Relaxed structures: BaCaIr2O8

In BaCaIr2O8, every Ir atom was replaced by Co or Rh. Each began in the structure of BaCaIr2O8, and the atoms and the lattice relaxed within its symmetry.

BaCaIr2O8 (C2), spin-polarized, relaxed in PBEsol (VASP):
{"group": "C2", "cell": {"a": 7.253, "b": 9.038, "c": 6.18, "beta": 115.03}, "sites": [["Ba", "2a", 0, 0.8677, 0], ["Ca", "2b", 0, 0.1386, 0.5], ["Ir", "2a", 0, 0.4917, 0], ["Ir", "2b", 0, 0.4997, 0.5], ["O", "4c", 0.0176, 0.6329, 0.7621], ["O", "4c", 0.0316, 0.3562, 0.7585], ["O", "4c", 0.2213, 0.0083, 0.3925], ["O", "4c", 0.2218, 0.0038, 0.8283]]}

BaCaCo2O8 (C2), spin-polarized, relaxed in PBEsol (VASP):
{"group": "C2", "cell": {"a": 6.811, "b": 9.382, "c": 5.371, "beta": 110.16}, "sites": [["Ba", "2a", 0, 0.8555, 0], ["Ca", "2b", 0, 0.181, 0.5], ["Co", "2a", 0, 0.4962, 0], ["Co", "2b", 0, 0.4994, 0.5], ["O", "4c", 0.0627, 0.6239, 0.7788], ["O", "4c", 0.0679, 0.3664, 0.7778], ["O", "4c", 0.2254, 0.992, 0.4929], ["O", "4c", 0.2257, 0.0017, 0.7617]]}

BaCaRh2O8 (C2), spin-polarized, relaxed in PBEsol (VASP):
{"group": "C2", "cell": {"a": 7.175, "b": 9.361, "c": 6.049, "beta": 117.84}, "sites": [["Ba", "2b", 0, 0.8663, 0.5], ["Ca", "2a", 0, 0.1445, 0], ["O", "4c", 0.0202, 0.6298, 0.2806], ["O", "4c", 0.0408, 0.3561, 0.2492], ["O", "4c", 0.2157, 0.9775, 0.297], ["O", "4c", 0.2238, 0.0367, 0.8774], ["Rh", "2a", 0, 0.4981, 0], ["Rh", "2b", 0, 0.4908, 0.5]]}

BaCaCo2O8 (C2), held on the lattice of BaCaIr2O8, spin-polarized, relaxed in r2SCAN (VASP):
{"group": "C2", "cell": {"a": 7.276, "b": 9.125, "c": 6.197, "beta": 115.01}, "sites": [["Ba", "2a", 0, 0.8772, 0], ["Ca", "2b", 0, 0.1405, 0.5], ["Co", "2a", 0, 0.4807, 0], ["Co", "2b", 0, 0.4886, 0.5], ["O", "4c", 0.0068, 0.6186, 0.762], ["O", "4c", 0.0254, 0.3563, 0.7478], ["O", "4c", 0.2405, 0.0185, 0.394], ["O", "4c", 0.2422, 0.0132, 0.8461]]}

BaCaCo2O8 (C2), held on the lattice of BaCaIr2O8, spin-polarized, relaxed in PBEsol (VASP) (doubtful):
{"group": "C2", "cell": {"a": 7.253, "b": 9.038, "c": 6.18, "beta": 115.03}, "sites": [["Ba", "2a", 0, 0.8698, 0], ["Ca", "2b", 0, 0.1435, 0.5], ["Co", "2a", 0, 0.4871, 0], ["Co", "2b", 0, 0.494, 0.5], ["O", "4c", 0.0302, 0.6209, 0.7787], ["O", "4c", 0.0342, 0.3611, 0.745], ["O", "4c", 0.2391, 0.9983, 0.8279], ["O", "4c", 0.2404, 0.0226, 0.4057]]}
